Relaxed structures: Sr3GeO5

One point defect at a time was put into Sr3GeO5: Ge vacancy; Sr vacancy; O interstitial. The perfect cell has 36 atoms. Its lattice was held, and the atoms relaxed.

A neutral Ge vacancy in Sr3GeO5 (P-43m), 36-atom cell, spin-polarized, relaxed in HSE06:
{"group": "I-43m", "cell": {"a": 10.604}, "sites": [["Ge", "6b", 0, 0, 0.5], ["O", "8c", 0.1147, 0.1147, 0.8853], ["O", "8c", 0.2431, 0.2431, 0.7569], ["O", "24g", 0.0945, 0.4042, 0.5958], ["Sr", "24g", 0.0026, 0.2511, 0.2511]]}

A neutral Ge vacancy in Sr3GeO5 (P-43m), 36-atom cell, spin-polarized, relaxed in PBEsol:
{"group": "I-43m", "cell": {"a": 10.551}, "sites": [["Ge", "6b", 0, 0, 0.5], ["O", "8c", 0.1181, 0.1181, 0.8819], ["O", "8c", 0.2437, 0.2437, 0.7563], ["O", "24g", 0.0957, 0.403, 0.597], ["Sr", "24g", 0.002, 0.2508, 0.2508]]}

A neutral Ge vacancy in Sr3GeO5 (P-43m), 36-atom cell, spin-polarized, relaxed in r2SCAN:
{"group": "I-43m", "cell": {"a": 10.607}, "sites": [["Ge", "6b", 0, 0, 0.5], ["O", "8c", 0.1141, 0.1141, 0.8859], ["O", "8c", 0.2433, 0.2433, 0.7567], ["O", "24g", 0.0946, 0.404, 0.596], ["Sr", "24g", 0.0027, 0.2507, 0.2507]]}

A neutral Ge vacancy in Sr3GeO5 (P-43m), 36-atom cell, spin-polarized, relaxed in r2SCAN+D3(BJ)-ATM:
{"group": "I-43m", "cell": {"a": 10.577}, "sites": [["Ge", "6b", 0, 0, 0.5], ["O", "8c", 0.1132, 0.1132, 0.8868], ["O", "8c", 0.2429, 0.2429, 0.7571], ["O", "24g", 0.0947, 0.4038, 0.5962], ["Sr", "24g", 0.0029, 0.2505, 0.2505]]}

A neutral Sr vacancy in Sr3GeO5 (P-43m), 36-atom cell, spin-polarized, relaxed in HSE06:
{"group": "I-42m", "cell": {"a": 10.604, "c": 10.604}, "sites": [["Ge", "8i", 0.2449, 0.2449, 0.0094], ["O", "4d", 0, 0.5, 0.25], ["O", "4e", 0, 0, 0.2503], ["O", "8i", 0.1442, 0.1442, 0.0964], ["O", "8i", 0.1729, 0.1729, 0.625], ["O", "16j", 0.1535, 0.3439, 0.9134], ["Sr", "2a", 0, 0, 0], ["Sr", "4c", 0, 0.5, 0], ["Sr", "16j", 0.0023, 0.2561, 0.2553]]}

A neutral Sr vacancy in Sr3GeO5 (P-43m), 36-atom cell, spin-polarized, relaxed in PBEsol:
{"group": "I-42m", "cell": {"a": 10.551, "c": 10.551}, "sites": [["Ge", "8i", 0.2486, 0.2486, 0.005], ["O", "4d", 0, 0.5, 0.25], ["O", "4e", 0, 0, 0.2291], ["O", "8i", 0.1489, 0.1489, 0.0952], ["O", "8i", 0.1659, 0.1659, 0.6183], ["O", "16j", 0.1533, 0.3463, 0.4072], ["Sr", "2a", 0, 0, 0], ["Sr", "4c", 0, 0.5, 0], ["Sr", "16j", 0.0016, 0.2487, 0.253]]}

A neutral Sr vacancy in Sr3GeO5 (P-43m), 36-atom cell, spin-polarized, relaxed in r2SCAN:
{"group": "I-42m", "cell": {"a": 10.607, "c": 10.607}, "sites": [["Ge", "8i", 0.2451, 0.2451, 0.5086], ["O", "4d", 0, 0.5, 0.25], ["O", "4e", 0, 0, 0.2519], ["O", "8i", 0.1448, 0.1448, 0.5966], ["O", "8i", 0.1718, 0.1718, 0.1235], ["O", "16j", 0.1529, 0.3436, 0.4123], ["Sr", "2b", 0, 0, 0.5], ["Sr", "4c", 0, 0.5, 0], ["Sr", "16j", 0.0028, 0.2554, 0.755]]}

A neutral Sr vacancy in Sr3GeO5 (P-43m), 36-atom cell, spin-polarized, relaxed in r2SCAN+D3(BJ)-ATM:
{"group": "I-42m", "cell": {"a": 10.577, "c": 10.577}, "sites": [["Ge", "8i", 0.2451, 0.2451, 0.0085], ["O", "4d", 0, 0.5, 0.25], ["O", "4e", 0, 0, 0.2484], ["O", "8i", 0.1449, 0.1449, 0.097], ["O", "8i", 0.1712, 0.1712, 0.6228], ["O", "16j", 0.1525, 0.3434, 0.9119], ["Sr", "2a", 0, 0, 0], ["Sr", "4c", 0, 0.5, 0], ["Sr", "16j", 0.0029, 0.2553, 0.2552]]}

A neutral O interstitial in Sr3GeO5 (P-43m), 36-atom cell, relaxed in HSE06:
{"group": "R3m", "cell": {"a": 14.996, "c": 9.183}, "sites": [["Ge", "3a", 0, 0, 0.0078], ["Ge", "9b", 0.1678, 0.3356, 0.3334], ["O", "3a", 0, 0, 0.2002], ["O", "3a", 0, 0, 0.4906], ["O", "3a", 0, 0, 0.6488], ["O", "9b", 0.0643, 0.1285, 0.9502], ["O", "9b", 0.167, 0.334, 0.8375], ["O", "9b", 0.1714, 0.3428, 0.524], ["O", "9b", 0.208, 0.104, 0.5916], ["O", "18c", 0.0394, 0.2703, 0.2747], ["Sr", "9b", 0.0883, 0.1765, 0.675], ["Sr", "9b", 0.1712, 0.0856, 0.3297], ["Sr", "18c", 0.001, 0.2502, 0.005]]}

A neutral O interstitial in Sr3GeO5 (P-43m), 36-atom cell, relaxed in PBEsol:
{"group": "R3m", "cell": {"a": 14.921, "c": 9.137}, "sites": [["Ge", "3a", 0, 0, 0.007], ["Ge", "9b", 0.1679, 0.3359, 0.3333], ["O", "3a", 0, 0, 0.2021], ["O", "3a", 0, 0, 0.4924], ["O", "3a", 0, 0, 0.6528], ["O", "9b", 0.065, 0.13, 0.9486], ["O", "9b", 0.1671, 0.3342, 0.8378], ["O", "9b", 0.1716, 0.3431, 0.5261], ["O", "9b", 0.2061, 0.1031, 0.5909], ["O", "18c", 0.038, 0.2697, 0.2739], ["Sr", "9b", 0.0885, 0.1769, 0.6744], ["Sr", "9b", 0.171, 0.0855, 0.3296], ["Sr", "18c", 0.0011, 0.2503, 0.005]]}

A neutral O interstitial in Sr3GeO5 (P-43m), 36-atom cell, relaxed in r2SCAN:
{"group": "R3m", "cell": {"a": 15.0, "c": 9.186}, "sites": [["Ge", "3a", 0, 0, 0.007], ["Ge", "9b", 0.168, 0.336, 0.3334], ["O", "3a", 0, 0, 0.2001], ["O", "3a", 0, 0, 0.4925], ["O", "3a", 0, 0, 0.6532], ["O", "9b", 0.0644, 0.1287, 0.9493], ["O", "9b", 0.1672, 0.3343, 0.8376], ["O", "9b", 0.1718, 0.3436, 0.5242], ["O", "9b", 0.2075, 0.1038, 0.591], ["O", "18c", 0.0393, 0.2702, 0.275], ["Sr", "9b", 0.0885, 0.177, 0.6741], ["Sr", "9b", 0.1709, 0.0854, 0.3293], ["Sr", "18c", 0.0012, 0.2503, 0.0051]]}

A neutral O interstitial in Sr3GeO5 (P-43m), 36-atom cell, relaxed in r2SCAN+D3(BJ)-ATM:
{"group": "R3m", "cell": {"a": 14.959, "c": 9.16}, "sites": [["Ge", "3a", 0, 0, 0.0065], ["Ge", "9b", 0.1681, 0.3361, 0.3334], ["O", "3a", 0, 0, 0.2], ["O", "3a", 0, 0, 0.4929], ["O", "3a", 0, 0, 0.6541], ["O", "9b", 0.0645, 0.129, 0.9489], ["O", "9b", 0.1672, 0.3344, 0.8376], ["O", "9b", 0.172, 0.3439, 0.5245], ["O", "9b", 0.2072, 0.1036, 0.5907], ["O", "18c", 0.0392, 0.2702, 0.2751], ["Sr", "9b", 0.0886, 0.1772, 0.6739], ["Sr", "9b", 0.1707, 0.0854, 0.3292], ["Sr", "18c", 0.0013, 0.2504, 0.0052]]}
